Relaxed structures: CdGeP2

Films of CdGeP2 with (11-20) faces were cut to different thicknesses. Each has the bulk's composition, and bare surfaces. Indices refer to the conventional cell of the ordered crystal (R3m). The in-plane lattice was held at the bulk's, and all atoms relaxed.

The (11-20) surface of CdGeP2 (R3m), 4.0 Å film, relaxed in PBEsol (VASP):
8
Lattice="6.943 -0.0057 0 -2.3119 6.5515 0 0 0 15.0039" pbc="T T F"
P -0.906 5.677 6.025
P 3.577 2.243 6.673
Ge 0.852 6.545 7.095
Cd -1.202 3.543 7.292
Cd -0.046 0.267 7.712
Ge 2.008 3.27 7.909
P 2.421 5.519 8.331
P 0.25 2.402 8.979

The (11-20) surface of CdGeP2 (R3m), 6.0 Å film, relaxed in PBEsol (VASP):
12
Lattice="6.943 -0.0057 0 -2.3119 6.5515 0 0 0 17.0078" pbc="T T F"
P -0.998 5.861 6.112
P 3.383 2.351 6.497
Cd 5.671 3.46 6.813
Ge 3.202 0.097 6.988
P 0.169 2.354 8.504
Ge 2.343 3.072 8.504
P 2.424 5.545 8.504
Cd -1.979 6.405 8.504
Ge 3.202 0.097 10.02
Cd 5.671 3.46 10.195
P 3.383 2.351 10.511
P -0.998 5.861 10.896

The (11-20) surface of CdGeP2 (R3m), 8.0 Å film, relaxed in PBEsol (VASP):
16
Lattice="6.943 -0.0057 0 -2.3119 6.5515 0 0 0 19.0117" pbc="T T F"
P -0.956 5.83 5.931
P 3.402 2.373 6.652
Cd -1.239 3.552 6.944
Ge 3.125 0.083 6.996
Cd -2.1 6.477 8.201
Ge 2.258 3.146 8.536
P 2.349 5.623 8.489
P 0.115 2.384 8.641
P -1.041 5.66 10.371
P 3.505 2.347 10.523
Ge 1.102 6.421 10.475
Cd -0.944 3.201 10.81
Ge 1.969 3.359 12.016
Cd -0.083 0.276 12.068
P 2.246 5.649 12.36
P 0.2 2.554 13.081
